Relaxed structures: La3Rh2Ag2Ge4

In La3Rh2Ag2Ge4, one Ag atom in 6 was replaced by Pd or Pt. All runs used one cell of 33 atoms, in which the atoms and the lattice relaxed.

La3Rh2Ag2Ge4 (Immm), relaxed in r2SCAN:
{"group": "Immm", "cell": {"a": 4.214, "b": 4.357, "c": 25.823}, "sites": [["Ag", "4j", 0, 0.5, 0.401], ["Ge", "4i", 0, 0, 0.4514], ["Ge", "4j", 0, 0.5, 0.3], ["La", "2a", 0, 0, 0], ["La", "4j", 0, 0.5, 0.1526], ["Rh", "4i", 0, 0, 0.2502]]}

La3Rh2Ag2Ge4 (started in Immm), relaxed in PBEsol (doubtful: it relaxed to a cell whose proportions differ from the given one's by over 8%):
{"group": "C2/m", "cell": {"a": 5.977, "b": 25.713, "c": 4.126, "beta": 133.63}, "sites": [["Ag", "4h", 0, 0.0988, 0.5], ["Ge", "4g", 0, 0.4515, 0], ["Ge", "4h", 0, 0.1991, 0.5], ["La", "2a", 0, 0, 0], ["La", "4h", 0, 0.3475, 0.5], ["Rh", "4g", 0, 0.2507, 0]]}

La3Rh2Ag2Ge4 (started in Immm), relaxed in HSE06:
{"group": "C2/m", "cell": {"a": 6.036, "b": 25.906, "c": 4.183, "beta": 133.84}, "sites": [["Ag", "4h", 0, 0.0991, 0.5], ["Ge", "4g", 0, 0.4516, 0], ["Ge", "4h", 0, 0.2, 0.5], ["La", "2a", 0, 0, 0], ["La", "4h", 0, 0.346, 0.5], ["Rh", "4g", 0, 0.2504, 0]]}

La3Rh2Ag2Ge4 (started in Immm), relaxed in HISS:
{"group": "C2/m", "cell": {"a": 6.03, "b": 25.833, "c": 4.185, "beta": 133.93}, "sites": [["Ag", "4h", 0, 0.099, 0.5], ["Ge", "4g", 0, 0.4518, 0], ["Ge", "4h", 0, 0.2002, 0.5], ["La", "2a", 0, 0, 0], ["La", "4h", 0, 0.346, 0.5], ["Rh", "4g", 0, 0.2503, 0]]}

Pd substituting for Ag in La3Rh2Ag2Ge4 (Immm), 1 in 6, relaxed in r2SCAN:
33
Lattice="4.2061 4.3565 0 -8.4141 4.3583 0 -2.103 -2.1782 12.8582" pbc="T T T"
La -0.017 0.002 0.055
La 0.016 4.355 0.055
Ge -2.104 6.536 1.245
Ge -2.09 2.14 1.283
Ge 2.089 2.217 1.283
Ag -6.247 4.36 2.539
Ag -2.167 4.355 2.539
Pd 2.103 4.357 2.581
La -4.178 2.135 3.892
La 0 2.179 3.864
La -4.237 6.58 3.892
Ge -2.103 0 5.102
Ge -6.304 4.353 5.137
Ge -2.111 4.362 5.137
Rh -0.005 0.004 6.424
Rh -6.31 2.179 6.421
Rh -2.1 2.179 6.416
Rh 2.099 2.178 6.416
Rh -4.207 4.358 6.438
Rh 0.004 4.353 6.424
Ge -4.204 2.174 7.705
Ge 0 2.179 7.712
Ge -4.211 6.541 7.705
La -2.103 0 8.938
La -6.312 4.352 8.946
La -2.102 4.363 8.946
Ag -8.436 2.185 10.312
Ag -4.185 2.174 10.312
Ag 0 2.179 10.324
Ge -4.209 0.003 11.623
Ge -8.411 4.356 11.623
Ge -4.207 4.358 11.601
La -6.31 2.179 12.841

Pd substituting for Ag in La3Rh2Ag2Ge4 (Immm), 1 in 6, relaxed in PBEsol (doubtful: it relaxed to a cell whose proportions differ from the given one's by over 8%):
33
Lattice="4.1187 4.3283 0 -8.2414 4.3321 0 -2.0594 -2.1641 12.7976" pbc="T T T"
La -0.015 0 0.059
La 0.014 4.33 0.059
Ge -2.062 6.495 1.24
Ge -2.041 2.13 1.274
Ge 2.04 2.199 1.274
Ag -6.102 4.334 2.522
Ag -2.141 4.328 2.522
Pd 2.059 4.329 2.554
La -0.001 2.165 3.847
La -4.095 2.121 3.874
La -4.148 6.541 3.874
Ge -2.06 0.001 5.058
Ge -6.173 4.328 5.092
Ge -2.07 4.334 5.092
Rh -0.004 0.004 6.407
Rh -6.181 2.167 6.378
Rh -2.056 2.165 6.371
Rh 2.055 2.164 6.371
Rh -4.121 4.331 6.422
Rh 0.003 4.326 6.407
Ge -4.117 2.161 7.691
Ge -0.001 2.165 7.699
Ge -4.126 6.501 7.691
La -2.06 0.001 8.896
La -6.183 4.324 8.904
La -2.06 4.338 8.904
Ag -8.272 2.172 10.27
Ag -4.089 2.162 10.27
Ag -0.001 2.165 10.282
Ge -4.121 4.331 11.547
Ge -4.122 0.003 11.57
Ge -8.24 4.33 11.57
La -6.181 2.167 12.774

Pd substituting for Ag in La3Rh2Ag2Ge4 (Immm), 1 in 6, relaxed in HSE06:
33
Lattice="4.1744 4.3547 0 -8.3529 4.3587 0 -2.0872 -2.1773 12.8852" pbc="T T T"
La -0.015 0 0.061
La 0.014 4.356 0.061
Ge -2.09 6.535 1.243
Ge -2.069 2.137 1.285
Ge 2.068 2.219 1.285
Ag -6.188 4.36 2.546
Ag -2.166 4.355 2.546
Pd 2.086 4.355 2.585
La -4.148 2.135 3.93
La -0.001 2.178 3.903
La -4.206 6.579 3.93
Ge -2.088 0.001 5.111
Ge -6.257 4.354 5.151
Ge -2.097 4.361 5.151
Rh -0.005 0.003 6.44
Rh -6.264 2.18 6.429
Rh -2.084 2.179 6.421
Rh 2.083 2.177 6.421
Rh 0.004 4.353 6.44
Rh -4.177 4.357 6.457
Ge -4.172 2.173 7.717
Ge -0.001 2.178 7.724
Ge -4.182 6.542 7.717
La -2.088 0.001 8.924
La -6.268 4.352 8.935
La -2.086 4.363 8.935
Ag -8.378 2.187 10.333
Ag -4.151 2.173 10.333
Ag -0.001 2.178 10.346
Ge -4.177 4.357 11.627
Ge -4.177 0.003 11.657
Ge -8.352 4.357 11.657
La -6.264 2.18 12.863

Pt substituting for Ag in La3Rh2Ag2Ge4 (Immm), 1 in 6, relaxed in r2SCAN:
33
Lattice="4.2083 4.3528 0 -8.4201 4.356 0 -2.1042 -2.1764 12.8551" pbc="T T T"
La -0.018 0.003 0.071
La 0.016 4.35 0.071
Ge -2.106 6.531 1.239
Ge -2.082 2.139 1.285
Ge 2.081 2.215 1.285
Ag -6.216 4.355 2.541
Ag -2.205 4.355 2.541
Pt 2.104 4.353 2.584
La -0.001 2.177 3.841
La -4.174 2.115 3.881
La -4.247 6.595 3.881
Ge -2.105 0.001 5.095
Ge -6.306 4.351 5.14
Ge -2.115 4.359 5.14
Rh -0.006 0.006 6.42
Rh -6.315 2.179 6.422
Rh -2.1 2.178 6.416
Rh 2.099 2.176 6.416
Rh 0.005 4.348 6.42
Rh -4.211 4.355 6.441
Ge -4.206 2.171 7.701
Ge -0.001 2.177 7.711
Ge -4.215 6.539 7.701
La -2.105 0.001 8.936
La -6.318 4.346 8.948
La -2.103 4.364 8.948
Ag -8.459 2.185 10.31
Ag -4.171 2.172 10.31
Ag -0.001 2.177 10.324
Ge -4.221 0.002 11.62
Ge -8.409 4.355 11.62
Ge -4.211 4.355 11.594
La -6.315 2.179 12.826

Pt substituting for Ag in La3Rh2Ag2Ge4 (Immm), 1 in 6, relaxed in PBEsol (doubtful: it relaxed to a cell whose proportions differ from the given one's by over 8%):
33
Lattice="4.1202 4.3254 0 -8.2458 4.3305 0 -2.0601 -2.1627 12.7982" pbc="T T T"
La -0.018 0.001 0.075
La 0.016 4.326 0.075
Ge -2.064 6.491 1.235
Ge -2.035 2.136 1.272
Ge 2.033 2.191 1.272
Ag -6.071 4.328 2.524
Ag -2.176 4.329 2.524
Pt 2.059 4.326 2.558
La -0.001 2.164 3.826
La -4.09 2.102 3.864
La -4.158 6.555 3.864
Ge -2.061 0.001 5.061
Ge -6.173 4.326 5.094
Ge -2.074 4.332 5.094
Rh -0.004 0.006 6.407
Rh -6.184 2.166 6.38
Rh -2.056 2.165 6.374
Rh 2.054 2.162 6.374
Rh -4.124 4.329 6.426
Rh 0.002 4.321 6.407
Ge -4.119 2.158 7.69
Ge -0.001 2.164 7.701
Ge -4.129 6.499 7.69
La -2.061 0.001 8.897
La -6.186 4.318 8.909
La -2.061 4.339 8.909
Ag -8.291 2.172 10.271
Ag -4.077 2.16 10.271
Ag -0.001 2.164 10.285
Ge -4.124 4.329 11.546
Ge -4.13 0.002 11.567
Ge -8.238 4.331 11.567
La -6.184 2.166 12.763

Pt substituting for Ag in La3Rh2Ag2Ge4 (Immm), 1 in 6, relaxed in HSE06:
33
Lattice="4.1785 4.3502 0 -8.3644 4.3573 0 -2.0893 -2.1751 12.8732" pbc="T T T"
La -0.015 0.003 0.078
La 0.013 4.349 0.078
Ge -2.094 6.53 1.237
Ge -2.066 2.134 1.29
Ge 2.063 2.219 1.29
Ag -6.16 4.355 2.545
Ag -2.206 4.355 2.545
Pt 2.088 4.351 2.587
La -4.147 2.116 3.914
La -0.001 2.176 3.872
La -4.22 6.594 3.914
Ge -2.09 0.001 5.097
Ge -6.264 4.352 5.15
Ge -2.103 4.358 5.15
Rh -0.007 0.005 6.431
Rh -6.273 2.18 6.426
Rh -2.086 2.177 6.416
Rh 2.084 2.175 6.416
Rh 0.005 4.347 6.431
Rh -4.183 4.355 6.455
Ge -4.177 2.17 7.708
Ge -0.001 2.176 7.716
Ge -4.19 6.54 7.708
La -2.09 0.001 8.919
La -6.278 4.345 8.935
La -2.089 4.365 8.935
Ag -8.409 2.188 10.324
Ag -4.137 2.171 10.324
Ag -0.001 2.176 10.34
Ge -4.19 0.003 11.646
Ge -8.355 4.356 11.646
Ge -4.183 4.355 11.612
La -6.273 2.18 12.839

Pt substituting for Ag in La3Rh2Ag2Ge4 (Immm), 1 in 6, relaxed in HISS:
33
Lattice="4.182 4.3389 0 -8.3702 4.3448 0 -2.091 -2.1694 12.834" pbc="T T T"
La -0.015 0.004 0.073
La 0.013 4.337 0.073
Ge -2.095 6.512 1.229
Ge -2.069 2.125 1.285
Ge 2.067 2.216 1.285
Ag -6.176 4.343 2.536
Ag -2.197 4.343 2.536
Pt 2.09 4.34 2.581
La -4.15 2.112 3.904
La -0.001 2.17 3.865
La -4.223 6.574 3.904
Ge -2.092 0.001 5.083
Ge -6.269 4.34 5.139
Ge -2.103 4.346 5.139
Rh -0.007 0.005 6.409
Rh -6.277 2.173 6.407
Rh -2.088 2.172 6.399
Rh 2.086 2.169 6.399
Rh -4.186 4.343 6.432
Rh 0.005 4.336 6.409
Ge -4.18 2.164 7.679
Ge -0.001 2.17 7.686
Ge -4.192 6.522 7.679
La -2.092 0.001 8.889
La -6.283 4.334 8.907
La -2.089 4.352 8.907
Ag -8.409 2.182 10.294
Ag -4.145 2.165 10.294
Ag -0.001 2.17 10.309
Ge -4.192 0.002 11.615
Ge -8.362 4.344 11.615
Ge -4.186 4.343 11.58
La -6.277 2.173 12.804
